Relaxed structures: La2AlGe2

One point defect at a time was put into La2AlGe2: Ge vacancy; Al-on-Ge antisite; H interstitial. The perfect cell has 30 atoms. Its lattice was held, and the atoms relaxed.

La2AlGe2 (P4/mbm), relaxed in r2SCAN:
{"group": "P4/mbm", "cell": {"a": 7.291, "c": 4.638}, "sites": [["Al", "2b", 0, 0, 0.5], ["Ge", "4h", 0.124, 0.376, 0.5], ["La", "4g", 0.1787, 0.6787, 0]]}

La2AlGe2 (P4/mbm), relaxed in PBEsol:
{"group": "P4/mbm", "cell": {"a": 7.179, "c": 4.594}, "sites": [["Al", "2b", 0, 0, 0.5], ["Ge", "4h", 0.1258, 0.3742, 0.5], ["La", "4g", 0.1777, 0.6777, 0]]}

A neutral Ge vacancy in La2AlGe2 (P4/mbm), 30-atom cell, relaxed in r2SCAN:
{"group": "Amm2", "cell": {"a": 13.914, "b": 10.311, "c": 10.311}, "sites": [["Al", "4d", 0, 0.2359, 0.2489], ["Al", "8f", 0.3297, 0.249, 0.7487], ["Ge", "2a", 0, 0, 0.122], ["Ge", "4c", 0.331, 0, 0.8756], ["Ge", "4c", 0.3327, 0, 0.1227], ["Ge", "4d", 0, 0.1224, 0.4999], ["Ge", "8f", 0.3312, 0.1237, 0.5051], ["La", "2b", 0.5, 0, 0.3223], ["La", "2b", 0.5, 0, 0.6804], ["La", "4c", 0.1611, 0, 0.682], ["La", "4c", 0.1687, 0, 0.3213], ["La", "4e", 0.5, 0.1791, 0.9996], ["La", "8f", 0.1642, 0.1781, 0.9964]]}

A neutral Ge vacancy in La2AlGe2 (P4/mbm), 30-atom cell, relaxed in PBEsol:
{"group": "Amm2", "cell": {"a": 13.783, "b": 10.153, "c": 10.153}, "sites": [["Al", "4d", 0, 0.2375, 0.2474], ["Al", "8f", 0.33, 0.2499, 0.7495], ["Ge", "2a", 0, 0, 0.1207], ["Ge", "4c", 0.3318, 0, 0.874], ["Ge", "4c", 0.3325, 0, 0.1243], ["Ge", "4d", 0, 0.1242, 0.5013], ["Ge", "8f", 0.3312, 0.1254, 0.5043], ["La", "2b", 0.5, 0, 0.3232], ["La", "2b", 0.5, 0, 0.6791], ["La", "4c", 0.1615, 0, 0.6821], ["La", "4c", 0.1679, 0, 0.3221], ["La", "4e", 0.5, 0.1781, 0], ["La", "8f", 0.1643, 0.1769, 0.9963]]}

A neutral Al-on-Ge antisite in La2AlGe2 (P4/mbm), 30-atom cell, relaxed in r2SCAN:
{"group": "Amm2", "cell": {"a": 13.914, "b": 10.311, "c": 10.311}, "sites": [["Al", "2a", 0, 0, 0.8756], ["Al", "4d", 0, 0.244, 0.7523], ["Al", "8f", 0.333, 0.2489, 0.2504], ["Ge", "2a", 0, 0, 0.1234], ["Ge", "4c", 0.3334, 0, 0.1244], ["Ge", "4c", 0.3342, 0, 0.8764], ["Ge", "4d", 0, 0.1245, 0.5033], ["Ge", "8f", 0.3345, 0.1241, 0.4974], ["La", "2b", 0.5, 0, 0.3206], ["La", "2b", 0.5, 0, 0.6782], ["La", "4c", 0.166, 0, 0.3222], ["La", "4c", 0.1702, 0, 0.6763], ["La", "4e", 0.5, 0.1785, 0.0002], ["La", "8f", 0.1684, 0.179, 0.0001]]}

A neutral Al-on-Ge antisite in La2AlGe2 (P4/mbm), 30-atom cell, relaxed in PBEsol:
{"group": "Amm2", "cell": {"a": 13.783, "b": 10.153, "c": 10.153}, "sites": [["Al", "2a", 0, 0, 0.8742], ["Al", "4d", 0, 0.2471, 0.7519], ["Al", "8f", 0.3328, 0.2497, 0.2501], ["Ge", "2a", 0, 0, 0.1251], ["Ge", "4c", 0.3336, 0, 0.1259], ["Ge", "4c", 0.3339, 0, 0.8747], ["Ge", "4d", 0, 0.1259, 0.5021], ["Ge", "8f", 0.3345, 0.1257, 0.4984], ["La", "2b", 0.5, 0, 0.322], ["La", "2b", 0.5, 0, 0.6772], ["La", "4c", 0.1666, 0, 0.3233], ["La", "4c", 0.1696, 0, 0.6751], ["La", "4e", 0.5, 0.1773, 0], ["La", "8f", 0.1684, 0.1781, 0.0004]]}

A neutral H interstitial in La2AlGe2 (P4/mbm), 30-atom cell, relaxed in r2SCAN:
{"group": "P4", "cell": {"a": 7.291, "c": 13.914}, "sites": [["Al", "1a", 0, 0, 0.1522], ["Al", "1a", 0, 0, 0.5003], ["Al", "1a", 0, 0, 0.8301], ["Al", "1b", 0.5, 0.5, 0.1652], ["Al", "1b", 0.5, 0.5, 0.4983], ["Al", "1b", 0.5, 0.5, 0.8311], ["Ge", "4d", 0.1234, 0.6243, 0.8312], ["Ge", "4d", 0.1267, 0.6217, 0.4977], ["Ge", "4d", 0.1274, 0.6203, 0.1639], ["H", "1a", 0, 0, 0.2787], ["La", "4d", 0.175, 0.3166, 0.3313], ["La", "4d", 0.1786, 0.321, 0.9982], ["La", "4d", 0.179, 0.3211, 0.6642]]}

A neutral H interstitial in La2AlGe2 (P4/mbm), 30-atom cell, relaxed in PBEsol:
{"group": "P4", "cell": {"a": 7.179, "c": 13.783}, "sites": [["Al", "1a", 0, 0, 0.1534], ["Al", "1a", 0, 0, 0.5033], ["Al", "1a", 0, 0, 0.83], ["Al", "1b", 0.5, 0.5, 0.1648], ["Al", "1b", 0.5, 0.5, 0.4977], ["Al", "1b", 0.5, 0.5, 0.8307], ["Ge", "4d", 0.1253, 0.6262, 0.8308], ["Ge", "4d", 0.1276, 0.6247, 0.4971], ["Ge", "4d", 0.1283, 0.6228, 0.1636], ["H", "1a", 0, 0, 0.287], ["La", "4d", 0.1741, 0.3181, 0.3304], ["La", "4d", 0.1775, 0.3223, 0.9977], ["La", "4d", 0.1781, 0.3226, 0.664]]}
